Relaxed structures: Sr2CaF6

Hydrostatic pressure was applied to Sr2CaF6. The atoms and the lattice relaxed at each pressure.

Sr2CaF6 (Immm), at 5 GPa, relaxed in PBEsol:
{"group": "Immm", "cell": {"a": 3.92, "b": 5.554, "c": 11.724}, "sites": [["Ca", "2a", 0, 0, 0], ["F", "4h", 0, 0.2641, 0.5], ["F", "8l", 0, 0.2429, 0.1612], ["Sr", "4i", 0, 0, 0.3349]]}

Sr2CaF6 (Immm), at 10 GPa, relaxed in PBEsol:
{"group": "Immm", "cell": {"a": 3.86, "b": 5.474, "c": 11.544}, "sites": [["Ca", "2a", 0, 0, 0], ["F", "4h", 0, 0.2648, 0.5], ["F", "8l", 0, 0.2426, 0.1611], ["Sr", "4i", 0, 0, 0.3349]]}

Sr2CaF6 (Immm), at 15 GPa, relaxed in PBEsol:
{"group": "Immm", "cell": {"a": 3.809, "b": 5.407, "c": 11.395}, "sites": [["Ca", "2a", 0, 0, 0], ["F", "4h", 0, 0.2653, 0.5], ["F", "8l", 0, 0.2424, 0.1611], ["Sr", "4i", 0, 0, 0.3349]]}
